Relaxed structures: HfTi2N3

In HfTi2N3, one Hf atom in 5 was replaced by Zr, Mo or Pb. All runs used one cell of 30 atoms, in which the atoms and the lattice relaxed.

Zr substituting for Hf in HfTi2N3 (I4/mmm), 1 in 5, relaxed in PBEsol (VASP):
{"group": "I4/m", "cell": {"a": 6.85, "c": 12.982}, "sites": [["Hf", "8h", 0.1012, 0.6999, 0.5], ["N", "2b", 0, 0, 0.5], ["N", "4e", 0, 0, 0.1698], ["N", "8h", 0.1007, 0.6967, 0], ["N", "16i", 0.1003, 0.7, 0.3319], ["Ti", "4e", 0, 0, 0.3263], ["Ti", "16i", 0.1001, 0.7, 0.1739], ["Zr", "2a", 0, 0, 0]]}

Zr substituting for Hf in HfTi2N3 (I4/mmm), 1 in 5, relaxed in r2SCAN (VASP):
{"group": "I4/m", "cell": {"a": 6.893, "c": 13.094}, "sites": [["Hf", "8h", 0.1013, 0.6998, 0.5], ["N", "2b", 0, 0, 0.5], ["N", "4e", 0, 0, 0.1692], ["N", "8h", 0.1009, 0.6962, 0], ["N", "16i", 0.1004, 0.7, 0.3328], ["Ti", "4e", 0, 0, 0.3255], ["Ti", "16i", 0.1003, 0.6998, 0.1747], ["Zr", "2a", 0, 0, 0]]}

Mo substituting for Hf in HfTi2N3 (I4/mmm), 1 in 5, relaxed in PBEsol (VASP):
{"group": "I4/m", "cell": {"a": 6.817, "c": 12.899}, "sites": [["Hf", "8h", 0.1075, 0.6971, 0.5], ["Mo", "2a", 0, 0, 0], ["N", "2b", 0, 0, 0.5], ["N", "4e", 0, 0, 0.1678], ["N", "8h", 0.1013, 0.6964, 0], ["N", "16i", 0.1008, 0.6987, 0.3313], ["Ti", "4e", 0, 0, 0.3257], ["Ti", "16i", 0.1027, 0.7, 0.1718]]}

Mo substituting for Hf in HfTi2N3 (I4/mmm), 1 in 5, relaxed in r2SCAN (VASP):
{"group": "I4/m", "cell": {"a": 6.864, "c": 13.005}, "sites": [["Hf", "8h", 0.1099, 0.6966, 0.5], ["Mo", "2a", 0, 0, 0], ["N", "2b", 0, 0, 0.5], ["N", "4e", 0, 0, 0.1685], ["N", "8h", 0.1017, 0.6935, 0], ["N", "16i", 0.101, 0.6985, 0.3322], ["Ti", "4e", 0, 0, 0.325], ["Ti", "16i", 0.1044, 0.6993, 0.1725]]}

Pb substituting for Hf in HfTi2N3 (I4/mmm), 1 in 5, relaxed in PBEsol (VASP):
{"group": "I4/m", "cell": {"a": 6.92, "c": 13.133}, "sites": [["Hf", "8h", 0.1095, 0.7018, 0.5], ["N", "2b", 0, 0, 0.5], ["N", "4e", 0, 0, 0.18], ["N", "8h", 0.1041, 0.6774, 0], ["N", "16i", 0.1041, 0.6994, 0.3326], ["Pb", "2a", 0, 0, 0], ["Ti", "4e", 0, 0, 0.3321], ["Ti", "16i", 0.1035, 0.6938, 0.1764]]}

Pb substituting for Hf in HfTi2N3 (I4/mmm), 1 in 5, relaxed in r2SCAN (VASP):
{"group": "I4/m", "cell": {"a": 6.967, "c": 13.268}, "sites": [["Hf", "8h", 0.1104, 0.7001, 0.5], ["N", "2b", 0, 0, 0.5], ["N", "4e", 0, 0, 0.1821], ["N", "8h", 0.1057, 0.6744, 0], ["N", "16i", 0.1045, 0.6989, 0.3335], ["Pb", "2a", 0, 0, 0], ["Ti", "4e", 0, 0, 0.3311], ["Ti", "16i", 0.1056, 0.6932, 0.1771]]}
